Crystal record: Sn2Se3S (Cm)

Sn2Se3S was modelled from SnS2 (P-3m1) by replacing 75% of the S by Se in an ordered pattern.

We optimised the atoms and lattice with plane-wave PBE+D3(BJ) in VASP, keeping the symmetry. We then ran the hybrid PBE0@PBE (GPAW) on the result. For comparison we relaxed it with the machine-learned potential SevenNet-l3i5+D3(BJ).

Computing times, on virtual CPUs of a shared server
Method | k-points | One run
PBE+D3(BJ) (VASP) | 10×7×10 | not given
r2SCAN+rVV10 (VASP) | 10×7×10 | not given
PBE0@PBE (GPAW) | 6×4×6 | 10 min on 8 CPUs
SevenNet-l3i5+D3(BJ) | n/a | under 1 s on 1 CPU
One run is the wall time to compute the 6-atom cell from scratch, at fixed geometry with those k-points, plus any analysis of its bands, orbitals and charges, which differs between methods.

The PBE0@PBE k-mesh misses a band edge, which was reached by a step of 0.15 eV along the PBE+D3(BJ) bands. The formation energy's elemental references include the S8 molecule.

data_Sn2Se3S
_symmetry_space_group_name_H-M 'Cm'
_symmetry_Int_Tables_number 8
_cell_length_a 13.61
_cell_length_b 3.799
_cell_length_c 6.572
_cell_angle_alpha 90
_cell_angle_beta 118.69
_cell_angle_gamma 90
loop_
_atom_site_label
_atom_site_fract_x
_atom_site_fract_y
_atom_site_fract_z
Se1 0.1374 0 0.8043
S1 0.6228 0 0.2884
Se2 0.8679 0 0.2039
Se3 0.3677 0 0.6996
Sn1 0.0011 0 0.003
Sn2 0.503 0 0.5009

At 0 K, SevenNet-l3i5+D3(BJ) finds no imaginary vibration in a supercell of 24 atoms.

Band gap (eV): PBE+D3(BJ) gives 0.51, PBE0@PBE gives 1.79
Formation energy (eV/atom): PBE+D3(BJ) gives −0.402, SevenNet-l3i5+D3(BJ) gives −0.410
Volume per atom (Å³): PBE+D3(BJ) gives 24.84, SevenNet-l3i5+D3(BJ) gives 25.34
Bulk modulus (GPa): SevenNet-l3i5+D3(BJ) gives 30

In PBE+D3(BJ) the gap is indirect; the valence edge is mainly Se p; the conduction edge is mainly Sn s and Se p.